Relaxed structures: In8N5As3

In In8N5As3, one In atom in 24 (site 2 of 8) was replaced by Zn, Sn or Pb. All runs used one cell of 48 atoms, in which the atoms and the lattice relaxed.

In8N5As3 (P3m1), relaxed in r2SCAN+rVV10 (our DFT code):
{"group": "P3m1", "cell": {"a": 3.798, "c": 24.956}, "sites": [["As", "1a", 0, 0, 0.2164], ["As", "1c", "2/3", "1/3", 0.0627], ["As", "1c", "2/3", "1/3", 0.3691], ["In", "1a", 0, 0, 0.1127], ["In", "1a", 0, 0, 0.4189], ["In", "1a", 0, 0, 0.6351], ["In", "1a", 0, 0, 0.848], ["In", "1c", "2/3", "1/3", 0.2661], ["In", "1c", "2/3", "1/3", 0.5276], ["In", "1c", "2/3", "1/3", 0.7418], ["In", "1c", "2/3", "1/3", 0.9551], ["N", "1a", 0, 0, 0.5054], ["N", "1a", 0, 0, 0.7222], ["N", "1a", 0, 0, 0.9353], ["N", "1c", "2/3", "1/3", 0.6144], ["N", "1c", "2/3", "1/3", 0.8292]]}

In8N5As3 (P3m1), relaxed in HSE06 (our DFT code):
{"group": "P3m1", "cell": {"a": 3.802, "c": 25.036}, "sites": [["As", "1a", 0, 0, 0.7833], ["As", "1b", "1/3", "2/3", 0.6308], ["As", "1b", "1/3", "2/3", 0.9367], ["In", "1a", 0, 0, 0.1514], ["In", "1a", 0, 0, 0.365], ["In", "1a", 0, 0, 0.5814], ["In", "1a", 0, 0, 0.887], ["In", "1b", "1/3", "2/3", 0.044], ["In", "1b", "1/3", "2/3", 0.258], ["In", "1b", "1/3", "2/3", 0.4727], ["In", "1b", "1/3", "2/3", 0.7339], ["N", "1a", 0, 0, 0.0645], ["N", "1a", 0, 0, 0.2784], ["N", "1a", 0, 0, 0.4953], ["N", "1b", "1/3", "2/3", 0.1711], ["N", "1b", "1/3", "2/3", 0.3864]]}

In8N5As3 (P3m1), relaxed in LDA (CP2K):
{"group": "P3m1", "cell": {"a": 3.765, "c": 25.011}, "sites": [["As", "1a", 0, 0, 0.2162], ["As", "1b", "1/3", "2/3", 0.0628], ["As", "1b", "1/3", "2/3", 0.3685], ["In", "1a", 0, 0, 0.1131], ["In", "1a", 0, 0, 0.4189], ["In", "1a", 0, 0, 0.6352], ["In", "1a", 0, 0, 0.8487], ["In", "1b", "1/3", "2/3", 0.2662], ["In", "1b", "1/3", "2/3", 0.5274], ["In", "1b", "1/3", "2/3", 0.7422], ["In", "1b", "1/3", "2/3", 0.9559], ["N", "1a", 0, 0, 0.5045], ["N", "1a", 0, 0, 0.7218], ["N", "1a", 0, 0, 0.9358], ["N", "1b", "1/3", "2/3", 0.6137], ["N", "1b", "1/3", "2/3", 0.8292]]}

Zn substituting for In (site 2 of 8) in In8N5As3 (P3m1), 1 in 24, relaxed in r2SCAN (our DFT code):
{"group": "P31m", "cell": {"a": 6.533, "c": 25.353}, "sites": [["As", "1a", 0, 0, 0.0564], ["As", "1a", 0, 0, 0.3689], ["As", "2b", "1/3", "2/3", 0.0635], ["As", "2b", "1/3", "2/3", 0.3678], ["As", "3c", 0, 0.3312, 0.2161], ["In", "1a", 0, 0, 0.2676], ["In", "1a", 0, 0, 0.5278], ["In", "1a", 0, 0, 0.7431], ["In", "2b", "1/3", "2/3", 0.266], ["In", "2b", "1/3", "2/3", 0.5278], ["In", "2b", "1/3", "2/3", 0.7441], ["In", "2b", "1/3", "2/3", 0.9545], ["In", "3c", 0, 0.3225, 0.113], ["In", "3c", 0, 0.3303, 0.8514], ["In", "3c", 0, 0.3338, 0.636], ["In", "3c", 0, 0.3347, 0.419], ["N", "1a", 0, 0, 0.6128], ["N", "1a", 0, 0, 0.8282], ["N", "2b", "1/3", "2/3", 0.6127], ["N", "2b", "1/3", "2/3", 0.8297], ["N", "3c", 0, 0.3253, 0.937], ["N", "3c", 0, 0.3335, 0.5036], ["N", "3c", 0, 0.3339, 0.7212], ["Zn", "1a", 0, 0, 0.9508]]}

Zn substituting for In (site 2 of 8) in In8N5As3 (P3m1), 1 in 24, relaxed in PBEsol (our DFT code):
{"group": "P31m", "cell": {"a": 6.489, "c": 25.393}, "sites": [["As", "1a", 0, 0, 0.0546], ["As", "1a", 0, 0, 0.3691], ["As", "2b", "1/3", "2/3", 0.0629], ["As", "2b", "1/3", "2/3", 0.3674], ["As", "3c", 0, 0.3302, 0.2154], ["In", "1a", 0, 0, 0.2682], ["In", "1a", 0, 0, 0.5281], ["In", "1a", 0, 0, 0.7432], ["In", "2b", "1/3", "2/3", 0.266], ["In", "2b", "1/3", "2/3", 0.5282], ["In", "2b", "1/3", "2/3", 0.7442], ["In", "2b", "1/3", "2/3", 0.9544], ["In", "3c", 0, 0.3204, 0.1128], ["In", "3c", 0, 0.3305, 0.8515], ["In", "3c", 0, 0.3338, 0.6362], ["In", "3c", 0, 0.3354, 0.4198], ["N", "1a", 0, 0, 0.613], ["N", "1a", 0, 0, 0.8282], ["N", "2b", "1/3", "2/3", 0.6129], ["N", "2b", "1/3", "2/3", 0.8297], ["N", "3c", 0, 0.3236, 0.9371], ["N", "3c", 0, 0.3336, 0.5039], ["N", "3c", 0, 0.3339, 0.7213], ["Zn", "1a", 0, 0, 0.95]]}

Zn substituting for In (site 2 of 8) in In8N5As3 (P3m1), 1 in 24, relaxed in r2SCAN+rVV10 (our DFT code):
{"group": "P31m", "cell": {"a": 6.506, "c": 25.277}, "sites": [["As", "1a", 0, 0, 0.0555], ["As", "1a", 0, 0, 0.3688], ["As", "2b", "1/3", "2/3", 0.0631], ["As", "2b", "1/3", "2/3", 0.3677], ["As", "3c", 0, 0.3311, 0.2157], ["In", "1a", 0, 0, 0.2676], ["In", "1a", 0, 0, 0.5279], ["In", "1a", 0, 0, 0.7431], ["In", "2b", "1/3", "2/3", 0.266], ["In", "2b", "1/3", "2/3", 0.5279], ["In", "2b", "1/3", "2/3", 0.7442], ["In", "2b", "1/3", "2/3", 0.9545], ["In", "3c", 0, 0.3217, 0.1128], ["In", "3c", 0, 0.3303, 0.8514], ["In", "3c", 0, 0.3338, 0.6361], ["In", "3c", 0, 0.3347, 0.4192], ["N", "1a", 0, 0, 0.6131], ["N", "1a", 0, 0, 0.8282], ["N", "2b", "1/3", "2/3", 0.6129], ["N", "2b", "1/3", "2/3", 0.8298], ["N", "3c", 0, 0.3248, 0.9372], ["N", "3c", 0, 0.3335, 0.5039], ["N", "3c", 0, 0.334, 0.7214], ["Zn", "1a", 0, 0, 0.9506]]}

Zn substituting for In (site 2 of 8) in In8N5As3 (P3m1), 1 in 24, relaxed in HSE06 (our DFT code):
{"group": "P31m", "cell": {"a": 6.515, "c": 25.362}, "sites": [["As", "1a", 0, 0, 0.0574], ["As", "1a", 0, 0, 0.3692], ["As", "2b", "1/3", "2/3", 0.0635], ["As", "2b", "1/3", "2/3", 0.3683], ["As", "3c", 0, 0.3315, 0.2165], ["In", "1a", 0, 0, 0.2679], ["In", "1a", 0, 0, 0.528], ["In", "1a", 0, 0, 0.743], ["In", "2b", "1/3", "2/3", 0.2666], ["In", "2b", "1/3", "2/3", 0.528], ["In", "2b", "1/3", "2/3", 0.7438], ["In", "2b", "1/3", "2/3", 0.9541], ["In", "3c", 0, 0.3237, 0.1137], ["In", "3c", 0, 0.331, 0.851], ["In", "3c", 0, 0.3337, 0.6359], ["In", "3c", 0, 0.3344, 0.4194], ["N", "1a", 0, 0, 0.6126], ["N", "1a", 0, 0, 0.8279], ["N", "2b", "1/3", "2/3", 0.6126], ["N", "2b", "1/3", "2/3", 0.829], ["N", "3c", 0, 0.3283, 0.9363], ["N", "3c", 0, 0.3335, 0.5037], ["N", "3c", 0, 0.3337, 0.7208], ["Zn", "1a", 0, 0, 0.9501]]}

Sn substituting for In (site 2 of 8) in In8N5As3 (P3m1), 1 in 24, relaxed in r2SCAN (our DFT code):
{"group": "P31m", "cell": {"a": 6.634, "c": 24.838}, "sites": [["As", "1a", 0, 0, 0.0637], ["As", "1a", 0, 0, 0.3694], ["As", "2b", "1/3", "2/3", 0.062], ["As", "2b", "1/3", "2/3", 0.3695], ["As", "3c", 0, 0.3332, 0.2162], ["In", "1a", 0, 0, 0.2654], ["In", "1a", 0, 0, 0.5281], ["In", "1a", 0, 0, 0.7401], ["In", "2b", "1/3", "2/3", 0.2654], ["In", "2b", "1/3", "2/3", 0.5278], ["In", "2b", "1/3", "2/3", 0.7417], ["In", "2b", "1/3", "2/3", 0.9545], ["In", "3c", 0, 0.3303, 0.8464], ["In", "3c", 0, 0.3332, 0.419], ["In", "3c", 0, 0.3343, 0.6352], ["In", "3c", 0, 0.3373, 0.1115], ["N", "1a", 0, 0, 0.6161], ["N", "1a", 0, 0, 0.828], ["N", "2b", "1/3", "2/3", 0.6155], ["N", "2b", "1/3", "2/3", 0.8306], ["N", "3c", 0, 0.3195, 0.9352], ["N", "3c", 0, 0.3331, 0.5062], ["N", "3c", 0, 0.3344, 0.7234], ["Sn", "1a", 0, 0, 0.9567]]}

Sn substituting for In (site 2 of 8) in In8N5As3 (P3m1), 1 in 24, relaxed in PBEsol (our DFT code):
{"group": "P31m", "cell": {"a": 6.585, "c": 24.955}, "sites": [["As", "1a", 0, 0, 0.0631], ["As", "1a", 0, 0, 0.3694], ["As", "2b", "1/3", "2/3", 0.0615], ["As", "2b", "1/3", "2/3", 0.3691], ["As", "3c", 0, 0.3325, 0.2158], ["In", "1a", 0, 0, 0.2662], ["In", "1a", 0, 0, 0.5283], ["In", "1a", 0, 0, 0.7406], ["In", "2b", "1/3", "2/3", 0.2658], ["In", "2b", "1/3", "2/3", 0.5281], ["In", "2b", "1/3", "2/3", 0.7417], ["In", "2b", "1/3", "2/3", 0.9542], ["In", "3c", 0, 0.3311, 0.8466], ["In", "3c", 0, 0.3337, 0.4198], ["In", "3c", 0, 0.334, 0.6354], ["In", "3c", 0, 0.3372, 0.1119], ["N", "1a", 0, 0, 0.6156], ["N", "1a", 0, 0, 0.8282], ["N", "2b", "1/3", "2/3", 0.6152], ["N", "2b", "1/3", "2/3", 0.8301], ["N", "3c", 0, 0.3218, 0.9351], ["N", "3c", 0, 0.3332, 0.5061], ["N", "3c", 0, 0.3341, 0.723], ["Sn", "1a", 0, 0, 0.9561]]}

Sn substituting for In (site 2 of 8) in In8N5As3 (P3m1), 1 in 24, relaxed in r2SCAN+rVV10 (our DFT code):
{"group": "P31m", "cell": {"a": 6.609, "c": 24.732}, "sites": [["As", "1a", 0, 0, 0.0633], ["As", "1a", 0, 0, 0.3695], ["As", "2b", "1/3", "2/3", 0.0612], ["As", "2b", "1/3", "2/3", 0.3695], ["As", "3c", 0, 0.3331, 0.2159], ["In", "1a", 0, 0, 0.2655], ["In", "1a", 0, 0, 0.5285], ["In", "1a", 0, 0, 0.7399], ["In", "2b", "1/3", "2/3", 0.2655], ["In", "2b", "1/3", "2/3", 0.5281], ["In", "2b", "1/3", "2/3", 0.7416], ["In", "2b", "1/3", "2/3", 0.9536], ["In", "3c", 0, 0.3301, 0.8459], ["In", "3c", 0, 0.3332, 0.4194], ["In", "3c", 0, 0.3344, 0.6353], ["In", "3c", 0, 0.338, 0.1113], ["N", "1a", 0, 0, 0.6167], ["N", "1a", 0, 0, 0.828], ["N", "2b", "1/3", "2/3", 0.6161], ["N", "2b", "1/3", "2/3", 0.8308], ["N", "3c", 0, 0.3193, 0.9349], ["N", "3c", 0, 0.3331, 0.5068], ["N", "3c", 0, 0.3345, 0.7238], ["Sn", "1a", 0, 0, 0.9564]]}

Sn substituting for In (site 2 of 8) in In8N5As3 (P3m1), 1 in 24, relaxed in HSE06 (our DFT code):
{"group": "P31m", "cell": {"a": 6.619, "c": 24.807}, "sites": [["As", "1a", 0, 0, 0.0636], ["As", "1a", 0, 0, 0.3696], ["As", "2b", "1/3", "2/3", 0.0627], ["As", "2b", "1/3", "2/3", 0.3693], ["As", "3c", 0, 0.3326, 0.2163], ["In", "1a", 0, 0, 0.2656], ["In", "1a", 0, 0, 0.5276], ["In", "1a", 0, 0, 0.7404], ["In", "2b", "1/3", "2/3", 0.2651], ["In", "2b", "1/3", "2/3", 0.5274], ["In", "2b", "1/3", "2/3", 0.7417], ["In", "2b", "1/3", "2/3", 0.9559], ["In", "3c", 0, 0.3305, 0.847], ["In", "3c", 0, 0.3337, 0.4185], ["In", "3c", 0, 0.3341, 0.6349], ["In", "3c", 0, 0.3366, 0.1118], ["N", "1a", 0, 0, 0.6153], ["N", "1a", 0, 0, 0.8281], ["N", "2b", "1/3", "2/3", 0.6149], ["N", "2b", "1/3", "2/3", 0.8303], ["N", "3c", 0, 0.3188, 0.9356], ["N", "3c", 0, 0.3333, 0.5058], ["N", "3c", 0, 0.3342, 0.7228], ["Sn", "1a", 0, 0, 0.9575]]}

Pb substituting for In (site 2 of 8) in In8N5As3 (P3m1), 1 in 24, relaxed in r2SCAN (our DFT code):
{"group": "P31m", "cell": {"a": 6.614, "c": 25.335}, "sites": [["As", "1a", 0, 0, 0.0715], ["As", "1a", 0, 0, 0.3681], ["As", "2b", "1/3", "2/3", 0.0635], ["As", "2b", "1/3", "2/3", 0.3718], ["As", "3c", 0, 0.3403, 0.2196], ["In", "1a", 0, 0, 0.265], ["In", "1a", 0, 0, 0.5278], ["In", "1a", 0, 0, 0.7417], ["In", "2b", "1/3", "2/3", 0.2702], ["In", "2b", "1/3", "2/3", 0.5275], ["In", "2b", "1/3", "2/3", 0.74], ["In", "2b", "1/3", "2/3", 0.953], ["In", "3c", 0, 0.3288, 0.4198], ["In", "3c", 0, 0.3325, 0.6344], ["In", "3c", 0, 0.3383, 0.8467], ["In", "3c", 0, 0.3415, 0.1162], ["N", "1a", 0, 0, 0.6128], ["N", "1a", 0, 0, 0.828], ["N", "2b", "1/3", "2/3", 0.6129], ["N", "2b", "1/3", "2/3", 0.8253], ["N", "3c", 0, 0.3323, 0.7199], ["N", "3c", 0, 0.3326, 0.5049], ["N", "3c", 0, 0.3648, 0.9322], ["Pb", "1a", 0, 0, 0.9558]]}

Pb substituting for In (site 2 of 8) in In8N5As3 (P3m1), 1 in 24, relaxed in PBEsol (our DFT code):
{"group": "P31m", "cell": {"a": 6.563, "c": 25.444}, "sites": [["As", "1a", 0, 0, 0.0715], ["As", "1a", 0, 0, 0.3666], ["As", "2b", "1/3", "2/3", 0.0625], ["As", "2b", "1/3", "2/3", 0.3724], ["As", "3c", 0, 0.3441, 0.2194], ["In", "1a", 0, 0, 0.2639], ["In", "1a", 0, 0, 0.5283], ["In", "1a", 0, 0, 0.7417], ["In", "2b", "1/3", "2/3", 0.2717], ["In", "2b", "1/3", "2/3", 0.5277], ["In", "2b", "1/3", "2/3", 0.7402], ["In", "2b", "1/3", "2/3", 0.9519], ["In", "3c", 0, 0.326, 0.4208], ["In", "3c", 0, 0.3328, 0.6346], ["In", "3c", 0, 0.3375, 0.8466], ["In", "3c", 0, 0.3431, 0.1167], ["N", "1a", 0, 0, 0.6128], ["N", "1a", 0, 0, 0.8274], ["N", "2b", "1/3", "2/3", 0.6126], ["N", "2b", "1/3", "2/3", 0.825], ["N", "3c", 0, 0.3321, 0.505], ["N", "3c", 0, 0.3324, 0.7196], ["N", "3c", 0, 0.3626, 0.9317], ["Pb", "1a", 0, 0, 0.9566]]}

Pb substituting for In (site 2 of 8) in In8N5As3 (P3m1), 1 in 24, relaxed in r2SCAN+rVV10 (our DFT code):
{"group": "P31m", "cell": {"a": 6.587, "c": 25.24}, "sites": [["As", "1a", 0, 0, 0.0708], ["As", "1a", 0, 0, 0.3677], ["As", "2b", "1/3", "2/3", 0.063], ["As", "2b", "1/3", "2/3", 0.3718], ["As", "3c", 0, 0.3408, 0.2192], ["In", "1a", 0, 0, 0.2647], ["In", "1a", 0, 0, 0.528], ["In", "1a", 0, 0, 0.7416], ["In", "2b", "1/3", "2/3", 0.2703], ["In", "2b", "1/3", "2/3", 0.5276], ["In", "2b", "1/3", "2/3", 0.74], ["In", "2b", "1/3", "2/3", 0.9531], ["In", "3c", 0, 0.3283, 0.4201], ["In", "3c", 0, 0.3326, 0.6344], ["In", "3c", 0, 0.3379, 0.8465], ["In", "3c", 0, 0.3416, 0.116], ["N", "1a", 0, 0, 0.6132], ["N", "1a", 0, 0, 0.8281], ["N", "2b", "1/3", "2/3", 0.6132], ["N", "2b", "1/3", "2/3", 0.8255], ["N", "3c", 0, 0.3323, 0.7201], ["N", "3c", 0, 0.3325, 0.5053], ["N", "3c", 0, 0.3635, 0.9322], ["Pb", "1a", 0, 0, 0.9557]]}

Pb substituting for In (site 2 of 8) in In8N5As3 (P3m1), 1 in 24, relaxed in HSE06 (our DFT code):
{"group": "P31m", "cell": {"a": 6.586, "c": 25.447}, "sites": [["As", "1a", 0, 0, 0.0728], ["As", "1a", 0, 0, 0.3682], ["As", "2b", "1/3", "2/3", 0.0638], ["As", "2b", "1/3", "2/3", 0.3726], ["As", "3c", 0, 0.3418, 0.2206], ["In", "1a", 0, 0, 0.2653], ["In", "1a", 0, 0, 0.528], ["In", "1a", 0, 0, 0.7417], ["In", "2b", "1/3", "2/3", 0.2716], ["In", "2b", "1/3", "2/3", 0.5276], ["In", "2b", "1/3", "2/3", 0.7399], ["In", "2b", "1/3", "2/3", 0.9513], ["In", "3c", 0, 0.3279, 0.4203], ["In", "3c", 0, 0.3325, 0.6343], ["In", "3c", 0, 0.3387, 0.8467], ["In", "3c", 0, 0.3424, 0.1176], ["N", "1a", 0, 0, 0.6121], ["N", "1a", 0, 0, 0.8271], ["N", "2b", "1/3", "2/3", 0.6121], ["N", "2b", "1/3", "2/3", 0.8243], ["N", "3c", 0, 0.3323, 0.7189], ["N", "3c", 0, 0.3324, 0.5046], ["N", "3c", 0, 0.3675, 0.9311], ["Pb", "1a", 0, 0, 0.956]]}

Pb substituting for In (site 2 of 8) in In8N5As3 (P3m1), 1 in 24, relaxed in LDA (CP2K):
{"group": "P31m", "cell": {"a": 6.522, "c": 25.292}, "sites": [["As", "1a", 0, 0, 0.0699], ["As", "1a", 0, 0, 0.3666], ["As", "2b", "1/3", "2/3", 0.0628], ["As", "2b", "1/3", "2/3", 0.3715], ["As", "3c", 0, 0.3426, 0.2188], ["In", "1a", 0, 0, 0.264], ["In", "1a", 0, 0, 0.5279], ["In", "1a", 0, 0, 0.7419], ["In", "2b", "1/3", "2/3", 0.2707], ["In", "2b", "1/3", "2/3", 0.5274], ["In", "2b", "1/3", "2/3", 0.7406], ["In", "2b", "1/3", "2/3", 0.9536], ["In", "3c", 0, 0.327, 0.4201], ["In", "3c", 0, 0.3329, 0.6346], ["In", "3c", 0, 0.337, 0.8473], ["In", "3c", 0, 0.341, 0.1161], ["N", "1a", 0, 0, 0.6127], ["N", "1a", 0, 0, 0.8278], ["N", "2b", "1/3", "2/3", 0.6125], ["N", "2b", "1/3", "2/3", 0.8258], ["N", "3c", 0, 0.3323, 0.5045], ["N", "3c", 0, 0.3326, 0.7199], ["N", "3c", 0, 0.3586, 0.9328], ["Pb", "1a", 0, 0, 0.957]]}
